Trigonal Al3B3N5Sb from first principles

This crystal was built from Al3B3N5P (P3m1; itself made from BN by substitution) by replacing P by Sb.

Method
VASP relaxed the cell in rev-vdW-DF2, with PBE PAW potentials (B, N, Al, Sb), a 520 eV cutoff, Gaussian smearing of 0.1 eV.

Computing times, on virtual CPUs of a shared server
Method | k-points | One run
rev-vdW-DF2 (VASP) | 13×13×2 | 2.8 min on 1 CPU
SCAN (VASP) | 13×13×2 | 9.2 min on 1 CPU
HSE06 (VASP) | 7×7×1 | 4.6 min on 4 CPUs
One run is the wall time to compute the 12-atom cell from scratch, at fixed geometry with those k-points, plus any analysis of its bands, orbitals and charges, which differs between methods.

An atom moved by 1.3 Å as the cell relaxed, so its bonds may not be those that it was built with. A machine-learned potential finds that this structure, once disturbed, distorts and gains at least 162 meV per atom. The density of states is a broadened average over interpolated bands, and can be 20% or more from the value at the Fermi level itself.

Structure
The crystal is trigonal, P3m1 (No. 156), with a = 2.895 Å, c = 17.472 Å. Its sites are B 1c (2/3, 1/3, 0.9722), 1a (0, 0, 0.2640), 1c (2/3, 1/3, 0.6324); N 1a (0, 0, 0.9747), 1a (0, 0, 0.3427), 1b (1/3, 2/3, 0.4721), 1a (0, 0, 0.6491), 1b (1/3, 2/3, 0.8077); Al 1c (2/3, 1/3, 0.3972), 1a (0, 0, 0.5319), 1a (0, 0, 0.7918); Sb 1b (1/3, 2/3, 0.1641).

Properties
Formation energy (eV/atom): rev-vdW-DF2 gives −0.443
Volume per atom (Å³): rev-vdW-DF2 gives 10.57
Density of states within 0.4 eV of E_F (states/eV per atom): rev-vdW-DF2 gives 0.14

It has no band gap in rev-vdW-DF2, and the states at the Fermi level are mainly N p and B p.